Crystal record: Mg7Dy13Co4 (R3m)

The starting structure is Materials Project mp-1225465.

Method
VASP relaxed the atoms and the lattice in PBE, with PBE PAW potentials (Mg, Co, Dy_3), a 520 eV cutoff, Gaussian smearing of 0.1 eV and 4×4×4 k-points along the computed cell's own vectors. The spins are collinear and spin–orbit coupling is left out, so no moment has an orbital part. An atom's moment is the part within a sphere round it, so the atoms' moments needn't add up to the cell's.

Computing times, on virtual CPUs of a shared server
Method | k-points | Work | Runs | Total CPU time
PBE (VASP) | 4×4×4 | 1 cell of 24 atoms, relaxed | 4 | 6.2 h
A total includes any relaxation, mostly from another method's geometry, and further runs for band edges, spin states, other properties or references, whose cells and meshes can differ.

The 4f electrons of Dy are frozen in the core, as in Dy³⁺, so no computed moment includes theirs. By Hund's rules the free ion has 10 μB, from spin and orbit together, and a crystal's field can lower that. The PBE formation energy is against the pure elements, each relaxed by the same method, and has no fitted corrections. In a test on known compounds, such values lay typically 0.05 eV per atom from measured enthalpies, and over 0.18 in one case of ten. It doesn't show whether the crystal is stable against other compounds.

Results
Net spin moment of the 24-atom cell, without the 4f electrons of Dy: PBE gives 0.00 μB
Formation energy: PBE gives −0.140 eV/atom
Volume: PBE gives 25.17 Å³ per atom

In PBE the state given has no atom with a moment of 0.1 μB or more, and no gap or one of under 0.1 eV. Its spins started with sizes of 2.5 μB on Co. The crystal was first relaxed from a start with parallel spins, and two other patterns of signs were then tried at that geometry. Both ended with much the same moments as the first. An order that wasn't tried may lie lower. The relaxation kept the symmetry of the atoms and their starting spins. Any distortions of under 0.02 Å were then averaged out.

Structure
The crystal is trigonal (R3m). Its 24-atom cell in JSON:
{"lattice_angstrom": [[4.7505, 2.7427, 7.7258], [-4.7505, 2.7427, 7.7258], [0.0, -5.4854, 7.7258]], "species": ["Mg", "Mg", "Mg", "Mg", "Mg", "Mg", "Mg", "Co", "Co", "Co", "Co", "Dy", "Dy", "Dy", "Dy", "Dy", "Dy", "Dy", "Dy", "Dy", "Dy", "Dy", "Dy", "Dy"], "fractional": [[0.5796, 0.5796, 0.5796], [0.5835, 0.256, 0.5835], [0.256, 0.5835, 0.5835], [0.5835, 0.5835, 0.256], [0.9363, 0.9363, 0.5596], [0.5596, 0.9363, 0.9363], [0.9363, 0.5596, 0.9363], [0.1396, 0.1396, 0.1396], [0.1423, 0.5844, 0.1423], [0.5844, 0.1423, 0.1423], [0.1423, 0.1423, 0.5844], [0.1896, 0.1896, 0.8115], [0.8115, 0.1896, 0.1896], [0.1896, 0.8115, 0.1896], [0.809, 0.809, 0.1877], [0.1877, 0.809, 0.809], [0.809, 0.1877, 0.809], [0.345, 0.345, 0.345], [0.3408, 0.9694, 0.3408], [0.9694, 0.3408, 0.3408], [0.3408, 0.3408, 0.9694], [0.5609, 0.5609, 0.9424], [0.9424, 0.5609, 0.5609], [0.5609, 0.9424, 0.5609]]}

Spin moments in μB, without the 4f electrons of Dy, in the same order of atoms:
PBE: 0.00 0.00 0.00 0.00 0.00 0.00 0.00 0.00 0.00 0.00 0.00 0.00 0.00 0.00 0.00 0.00 0.00 0.00 0.00 0.00 0.00 0.00 0.00 0.00